Relaxed structures: GeSiO4

A uniaxial stress strained GeSiO4 along [100]. Positive strain is tensile. Indices refer to the conventional cell of the ordered crystal (Cmmm). On the tetragonal axes of the simpler crystal in which Si and Ge aren't told apart, [100] is of the type <110>. The atoms and the rest of the lattice relaxed, so that the only stress is the imposed one.

GeSiO4 (Cmmm), -1.6% uniaxial strain along [100], relaxed in PBEsol (VASP):
{"group": "Cmmm", "cell": {"a": 5.965, "b": 6.12, "c": 2.801}, "sites": [["Ge", "2a", 0, 0, 0], ["O", "4h", 0.2036, 0, 0.5], ["O", "4i", 0, 0.3135, 0], ["Si", "2c", 0, 0.5, 0.5]]}

GeSiO4 (Cmmm), -0.8% uniaxial strain along [100], relaxed in PBEsol (VASP):
{"group": "Cmmm", "cell": {"a": 6.014, "b": 6.124, "c": 2.793}, "sites": [["Ge", "2a", 0, 0, 0], ["O", "4h", 0.2034, 0, 0.5], ["O", "4i", 0, 0.3138, 0], ["Si", "2c", 0, 0.5, 0.5]]}

GeSiO4 (Cmmm), +0.8% uniaxial strain along [100], relaxed in PBEsol (VASP):
{"group": "Cmmm", "cell": {"a": 6.111, "b": 6.134, "c": 2.777}, "sites": [["Ge", "2a", 0, 0, 0], ["O", "4h", 0.2028, 0, 0.5], ["O", "4i", 0, 0.3144, 0], ["Si", "2c", 0, 0.5, 0.5]]}

GeSiO4 (Cmmm), +1.6% uniaxial strain along [100], relaxed in PBEsol (VASP):
{"group": "Cmmm", "cell": {"a": 6.14, "b": 6.159, "c": 2.77}, "sites": [["Ge", "2a", 0, 0, 0], ["O", "4g", 0.1853, 0.5, 0], ["O", "4j", 0, 0.2025, 0.5], ["Si", "2c", 0, 0.5, 0.5]]}

GeSiO4 (Cmmm), +1.6% uniaxial strain along [100], other dimensions held, relaxed in PBEsol (VASP):
{"group": "Cmmm", "cell": {"a": 6.129, "b": 6.159, "c": 2.785}, "sites": [["Ge", "2a", 0, 0, 0], ["O", "4g", 0.1854, 0.5, 0], ["O", "4j", 0, 0.2025, 0.5], ["Si", "2c", 0, 0.5, 0.5]]}
